Relaxed structures: TiO2

Films of TiO2 with (001) faces were cut to different thicknesses. Each has the bulk's composition, and bare surfaces. The in-plane lattice was held at the bulk's, and all atoms relaxed.

TiO2 (P42/mnm), relaxed in LDA (Quantum ESPRESSO):
{"group": "P4_2/mnm", "cell": {"a": 4.543, "c": 2.917}, "sites": [["O", "4g", 0.196, 0.804, 0], ["Ti", "2b", 0, 0, 0.5]]}

The (001) surface of TiO2 (P42/mnm), 4.4 Å film, relaxed in LDA (Quantum ESPRESSO):
9
Lattice="4.5432 0 0 0 4.5432 0 0 0 15.923" pbc="T T F"
O 1.297 1.297 6.549
O 3.247 3.247 6.549
Ti 0 0 6.621
O 3.661 0.883 7.961
Ti 2.272 2.272 7.961
O 0.883 3.661 7.961
Ti 0 0 9.301
O 1.297 1.297 9.374
O 3.247 3.247 9.374

The (001) surface of TiO2 (P42/mnm), 5.8 Å film, relaxed in LDA (Quantum ESPRESSO):
12
Lattice="4.5432 0 0 0 4.5432 0 0 0 17.3844" pbc="T T F"
O 1.277 1.277 6.405
O 3.266 3.266 6.405
Ti 0 0 6.897
Ti 2.272 2.272 7.53
O 3.598 0.945 8.039
O 0.945 3.598 8.039
O 1.327 1.327 9.346
O 3.217 3.217 9.346
Ti 0 0 9.855
Ti 2.272 2.272 10.488
O 3.549 0.994 10.979
O 0.994 3.549 10.979

The (001) surface of TiO2 (P42/mnm), 7.3 Å film, relaxed in LDA (Quantum ESPRESSO):
15
Lattice="4.5432 0 0 0 4.5432 0 0 0 18.8459" pbc="T T F"
O 1.303 1.303 6.502
O 3.24 3.24 6.502
Ti 0 0 6.702
Ti 2.272 2.272 7.796
O 3.651 0.892 7.969
O 0.892 3.651 7.969
Ti 0 0 9.423
O 1.376 1.376 9.423
O 3.167 3.167 9.423
O 3.651 0.892 10.877
O 0.892 3.651 10.877
Ti 2.272 2.272 11.05
Ti 0 0 12.144
O 1.303 1.303 12.343
O 3.24 3.24 12.343

The (001) surface of TiO2 (P42/mnm), 8.8 Å film, relaxed in LDA (Quantum ESPRESSO):
18
Lattice="4.5432 0 0 0 4.5432 0 0 0 20.3074" pbc="T T F"
O 1.29 1.29 6.416
O 3.253 3.253 6.416
Ti 0 0 6.826
Ti 2.272 2.272 7.583
O 3.619 0.925 8.005
O 0.925 3.619 8.005
O 1.357 1.357 9.357
O 3.187 3.187 9.357
Ti 0 0 9.699
Ti 2.272 2.272 10.609
O 3.628 0.915 10.951
O 0.915 3.628 10.951
O 1.347 1.347 12.302
O 3.196 3.196 12.302
Ti 0 0 12.725
Ti 2.272 2.272 13.481
O 3.562 0.981 13.892
O 0.981 3.562 13.892
